Relaxed structures: Cs2SiH6

Films of Cs2SiH6 with (11-20) faces were cut to different thicknesses. Each has the bulk's composition, and bare surfaces. Indices refer to the conventional cell of the ordered crystal (P-3m1). The in-plane lattice was held at the bulk's, and all atoms relaxed.

Cs2SiH6 (P-3m1), relaxed in PBEsol:
{"group": "P-3m1", "cell": {"a": 5.734, "c": 4.776}, "sites": [["Cs", "2d", "1/3", "2/3", 0.2739], ["H", "6i", 0.1348, 0.2695, 0.8083], ["Si", "1a", 0, 0, 0]]}

The (11-20) surface of Cs2SiH6 (P-3m1), 5.7 Å film, relaxed in HSE06:
18
Lattice="5.0879 0 0 0 10.0915 0 0 0 18.1855" pbc="T T F"
H 4.127 4.453 6.821
H 0.961 5.639 6.821
Cs 3.633 1.928 7.608
Cs 1.455 8.164 7.608
H 0.836 3.659 7.948
Si 0 5.046 7.891
H 4.251 6.432 7.948
H 0.938 0.632 9.07
H 4.15 4.414 9.116
H 0.938 5.677 9.116
H 4.15 9.46 9.07
H 4.251 1.387 10.237
H 0.836 8.705 10.237
Si 0 0 10.295
Cs 1.455 3.118 10.577
Cs 3.633 6.974 10.577
H 0.961 0.593 11.365
H 4.127 9.499 11.365

The (11-20) surface of Cs2SiH6 (P-3m1), 5.7 Å film, relaxed in PBEsol:
18
Lattice="4.7758 0 0 0 9.9324 0 0 0 18.1855" pbc="T T F"
H 3.814 4.351 6.79
H 0.962 5.582 6.79
Cs 3.396 1.854 7.626
Cs 1.38 8.078 7.626
H 0.86 3.579 7.929
Si 0 4.966 7.858
H 3.916 6.354 7.929
H 0.924 0.655 9.088
H 3.851 4.311 9.098
H 0.924 5.621 9.098
H 3.851 9.277 9.088
Si 0 0 10.328
H 3.916 1.387 10.257
H 0.86 8.545 10.257
Cs 1.38 3.112 10.56
Cs 3.396 6.82 10.56
H 0.962 0.615 11.395
H 3.814 9.317 11.395

The (11-20) surface of Cs2SiH6 (P-3m1), 5.7 Å film, relaxed in r2SCAN:
18
Lattice="4.9121 0 0 0 10.1012 0 0 0 18.1855" pbc="T T F"
H 3.955 4.452 6.809
H 0.958 5.649 6.809
Cs 3.47 1.908 7.59
Cs 1.442 8.193 7.59
H 0.843 3.669 7.937
Si 0 5.051 7.876
H 4.069 6.433 7.937
H 0.93 0.638 9.085
H 3.982 4.412 9.101
H 0.93 5.689 9.101
H 3.982 9.463 9.085
H 4.069 1.382 10.248
H 0.843 8.719 10.248
Si 0 0 10.31
Cs 1.442 3.142 10.595
Cs 3.47 6.959 10.595
H 0.958 0.598 11.377
H 3.955 9.503 11.377

The (11-20) surface of Cs2SiH6 (P-3m1), 8.6 Å film, relaxed in HSE06:
27
Lattice="5.0879 0 0 0 10.0915 0 0 0 21.0527" pbc="T T F"
H 4.131 4.422 6.559
H 0.957 5.67 6.559
Si 0 5.046 7.614
Cs 3.591 1.974 7.708
H 0.846 3.65 7.695
H 4.242 6.442 7.695
Cs 1.497 8.117 7.708
H 4.16 4.42 8.828
H 0.928 5.672 8.828
H 0.917 0.657 9.363
H 4.171 9.435 9.363
Si 0 0 10.526
H 4.179 1.326 10.526
Cs 1.297 3.432 10.526
Cs 3.791 6.66 10.526
H 0.909 8.765 10.526
H 0.917 0.657 11.689
H 4.171 9.435 11.689
H 4.16 4.42 12.224
H 0.928 5.672 12.224
Cs 3.591 1.974 13.345
Cs 1.497 8.117 13.345
H 0.846 3.65 13.357
Si 0 5.046 13.439
H 4.242 6.442 13.357
H 4.131 4.422 14.493
H 0.957 5.67 14.493

The (11-20) surface of Cs2SiH6 (P-3m1), 8.6 Å film, relaxed in PBEsol:
27
Lattice="4.7758 0 0 0 9.9324 0 0 0 21.0527" pbc="T T F"
H 3.816 4.324 6.586
H 0.96 5.609 6.586
Si 0 4.966 7.64
Cs 3.37 1.896 7.743
H 0.86 3.569 7.731
H 3.915 6.364 7.731
Cs 1.405 8.037 7.743
H 3.854 4.322 8.868
H 0.922 5.61 8.868
H 0.912 0.67 9.353
H 3.864 9.263 9.353
Si 0 0 10.526
H 3.853 1.329 10.526
Cs 1.267 3.383 10.526
Cs 3.509 6.549 10.526
H 0.923 8.603 10.526
H 0.912 0.67 11.7
H 3.864 9.263 11.7
H 3.854 4.322 12.184
H 0.922 5.61 12.184
Cs 3.37 1.896 13.31
H 0.86 3.569 13.321
H 3.915 6.364 13.321
Cs 1.405 8.037 13.31
Si 0 4.966 13.413
H 3.816 4.324 14.466
H 0.96 5.609 14.466

The (11-20) surface of Cs2SiH6 (P-3m1), 8.6 Å film, relaxed in r2SCAN:
27
Lattice="4.9121 0 0 0 10.1012 0 0 0 21.0527" pbc="T T F"
H 3.959 4.421 6.55
H 0.954 5.68 6.55
Si 0 5.051 7.601
Cs 3.447 1.945 7.69
H 0.851 3.66 7.684
H 4.061 6.441 7.684
Cs 1.465 8.156 7.69
H 3.989 4.417 8.816
H 0.923 5.684 8.816
H 0.911 0.661 9.363
H 4.001 9.44 9.363
Si 0 0 10.526
H 3.999 1.321 10.526
Cs 1.301 3.436 10.526
Cs 3.611 6.665 10.526
H 0.913 8.781 10.526
H 0.911 0.661 11.69
H 4.001 9.44 11.69
H 3.989 4.417 12.237
H 0.923 5.684 12.237
Cs 3.447 1.945 13.362
H 0.851 3.66 13.369
H 4.061 6.441 13.369
Cs 1.465 8.156 13.362
Si 0 5.051 13.451
H 3.959 4.421 14.503
H 0.954 5.68 14.503

The (11-20) surface of Cs2SiH6 (P-3m1), 11.5 Å film, relaxed in HSE06:
36
Lattice="5.0879 0 0 0 10.0915 0 0 0 23.9198" pbc="T T F"
H 4.124 4.446 6.642
H 0.963 5.645 6.642
Cs 3.533 1.995 7.647
Cs 1.555 8.096 7.647
Si 0 5.046 7.706
H 0.828 3.645 7.785
H 4.26 6.446 7.785
H 4.15 4.423 8.919
H 0.938 5.668 8.919
H 0.917 0.66 9.173
H 4.171 9.432 9.173
Si 0 0 10.33
H 4.184 1.33 10.347
H 0.904 8.761 10.347
Cs 1.306 3.408 10.613
Cs 3.782 6.683 10.613
H 0.916 0.651 11.483
H 4.172 9.441 11.483
H 4.172 4.395 12.437
H 0.916 5.696 12.437
Cs 3.782 1.637 13.307
Cs 1.306 8.454 13.307
H 0.904 3.716 13.573
Si 0 5.046 13.59
H 4.184 6.376 13.573
H 4.171 4.386 14.747
H 0.917 5.706 14.747
H 0.938 0.622 15.001
H 4.15 9.469 15.001
H 4.26 1.401 16.135
H 0.828 8.691 16.135
Si 0 0 16.214
Cs 1.555 3.05 16.272
Cs 3.533 7.041 16.272
H 0.963 0.599 17.277
H 4.124 9.492 17.277

The (11-20) surface of Cs2SiH6 (P-3m1), 11.5 Å film, relaxed in PBEsol:
36
Lattice="4.7758 0 0 0 9.9324 0 0 0 23.9198" pbc="T T F"
H 3.81 4.346 6.669
H 0.966 5.586 6.669
Cs 3.333 1.909 7.697
Si 0 4.966 7.73
Cs 1.443 8.024 7.697
H 0.845 3.564 7.819
H 3.931 6.368 7.819
H 3.844 4.324 8.956
H 0.931 5.609 8.956
H 0.91 0.674 9.21
H 3.865 9.258 9.21
Si 0 0 10.383
H 3.857 1.333 10.393
H 0.919 8.599 10.393
Cs 1.269 3.354 10.607
Cs 3.507 6.578 10.607
H 0.916 0.664 11.541
H 3.86 9.269 11.541
H 3.86 4.303 12.379
H 0.916 5.63 12.379
Cs 3.507 1.612 13.313
Cs 1.269 8.32 13.313
H 0.919 3.633 13.527
Si 0 4.966 13.537
H 3.857 6.299 13.527
H 3.865 4.292 14.709
H 0.91 5.64 14.709
H 0.931 0.642 14.963
H 3.844 9.29 14.963
H 3.931 1.402 16.101
H 0.845 8.53 16.101
Si 0 0 16.19
Cs 1.443 3.058 16.223
Cs 3.333 6.875 16.223
H 0.966 0.62 17.251
H 3.81 9.312 17.251

The (11-20) surface of Cs2SiH6 (P-3m1), 11.5 Å film, relaxed in r2SCAN:
36
Lattice="4.9121 0 0 0 10.1012 0 0 0 23.9198" pbc="T T F"
H 3.951 4.446 6.624
H 0.961 5.655 6.624
Cs 3.396 1.964 7.621
Cs 1.516 8.137 7.621
Si 0 5.051 7.684
H 0.832 3.655 7.764
H 4.08 6.446 7.764
H 3.978 4.422 8.897
H 0.934 5.68 8.897
H 0.91 0.664 9.179
H 4.002 9.437 9.179
Si 0 0 10.339
H 4.004 1.325 10.351
H 0.909 8.776 10.351
Cs 1.309 3.409 10.6
Cs 3.603 6.692 10.6
H 0.913 0.654 11.489
H 3.999 9.447 11.489
H 3.999 4.396 12.431
H 0.913 5.705 12.431
Cs 3.603 1.642 13.32
Cs 1.309 8.459 13.32
H 0.909 3.725 13.569
Si 0 5.051 13.581
H 4.004 6.376 13.569
H 4.002 4.386 14.741
H 0.91 5.715 14.741
H 0.934 0.629 15.023
H 3.978 9.472 15.023
Si 0 0 16.236
H 4.08 1.396 16.156
H 0.832 8.705 16.156
Cs 1.516 3.086 16.299
Cs 3.396 7.015 16.299
H 0.961 0.605 17.296
H 3.951 9.496 17.296
